Computed properties of Cs3NO3 (I4cm)

This crystal was modelled from K3NO3 (I4cm) by replacing K by Na, then replacing Na by Cs.

How was it computed?
VASP relaxed the cell in PBEsol, with PBE PAW potentials (N, O, Cs_sv), a 520 eV cutoff, Gaussian smearing of 0.02 eV. A copy was also relaxed with the machine-learned potential MACE-MPA-0.

Computing times, on virtual CPUs of a shared server
Method | k-points | One run
PBEsol (VASP) | 5×5×5 | 5.2 min on 2 CPUs
r2SCAN (VASP) | 5×5×5 | 5.8 min on 4 CPUs
MACE-MPA-0 | n/a | under 1 s on 1 CPU
One run is the wall time to compute the 14-atom cell from scratch, at fixed geometry with those k-points, plus any analysis of its bands, orbitals and charges, which differs between methods.

Where are the atoms?
{"space_group": "I4cm (No. 108)", "abc_angstrom": [7.778, 7.778, 11.745], "angles": [90, 90, 90], "sites": [["N", "4b", 0, 0.5, 0.2849], ["O", "8c", 0.402, 0.098, 0.2269], ["O", "4a", 0, 0, 0.4857], ["Cs", "8c", 0.1798, 0.3202, 0.014], ["Cs", "4a", 0, 0, 0.2537]]}

What is known of its stability?
At 0 K, MACE-MPA-0 finds no imaginary vibration at the zone centre.

What does the calculation predict?
Property | Method and value
Formation energy (eV/atom) | PBEsol gives −1.043, MACE-MPA-0 gives −1.138
Volume per atom (Å³) | PBEsol gives 25.38, MACE-MPA-0 gives 27.40
Bulk modulus (GPa) | MACE-MPA-0 gives 19

It has no band gap in PBEsol.